Mg4S3Te (Pm)

Mg4S3Te was derived from Cd4S3Se (Pm; itself made from CdS by substitution) by replacing Cd by Mg, then replacing Se by Te.

How was it computed?
We optimised the atoms and lattice with plane-wave PBEsol in our DFT code, keeping the symmetry. For comparison we relaxed it with the machine-learned potential MACE-MPA-0 and r2SCAN+D3(BJ) (our DFT code).

Computing times, on virtual CPUs of a shared Intel Xeon (Granite Rapids) server
Method | k-points | Work | Runs | Total CPU time
PBEsol (our DFT code) | 3×6×3 | 3 cells of 16 atoms, relaxed, some with phonons, elastic constants and permittivity | 292 | 7 h
r2SCAN+D3(BJ) (our DFT code) | 3×6×3 | 3 cells of 16 atoms, relaxed, some with phonons and permittivity | 250 | 21 h
MACE-MPA-0 | n/a | 3 cells of 16 atoms, relaxed, some with phonons and elastic constants | 361 | 6 min
This crystal was computed as one of a series. A total includes any relaxation, mostly from another method's geometry, and further runs for band edges, spin states, other properties or references, whose cells and meshes can differ.

Spin-orbit coupling is left out of the properties listed below, though the crystal holds Te. The formation energy's elemental references include the S8 molecule.

What does the calculation predict?
Band gap (eV): PBEsol gives 1.98, r2SCAN+D3(BJ) gives 2.74
Formation energy (eV/atom): PBEsol gives −1.255, MACE-MPA-0 gives −1.272
Volume per atom (Å³): PBEsol gives 24.81, MACE-MPA-0 gives 25.83, r2SCAN+D3(BJ) gives 24.63
Mean static permittivity: PBEsol gives 7.6

In PBEsol the gap is indirect; the valence edge is mainly Te p; the conduction edge is mainly Mg s and S s. Local-orbital PBE in the program CP2K has no result, as it failed a test of convergence.

What is known of its stability?
At 0 K, PBEsol finds no imaginary vibration at the zone centre.

Where are the atoms?
The crystal is monoclinic (Pm). Its primitive cell in fractional coordinates:
a, b, c = 9.871, 4.171, 9.665 Å; α, β, γ = 90°, 93.89°, 90°
S 0.4688 0 0.6422
S 0.6243 0.5 0.9698
S 0.2402 0.5 0.9009
S 0.4024 0 0.2306
S 0.1627 0.5 0.4843
S 0.7099 0.5 0.3879
Te 0.9786 0 0.1595
Te 0.8933 0 0.7176
Mg 0.6454 0 0.8349
Mg 0.8002 0.5 0.1588
Mg 0.4155 0.5 0.0943
Mg 0.5834 0 0.4224
Mg 0.1967 0 0.3584
Mg 0.3397 0.5 0.6757
Mg 0.9222 0.5 0.5389
Mg 0.1088 0 0.9156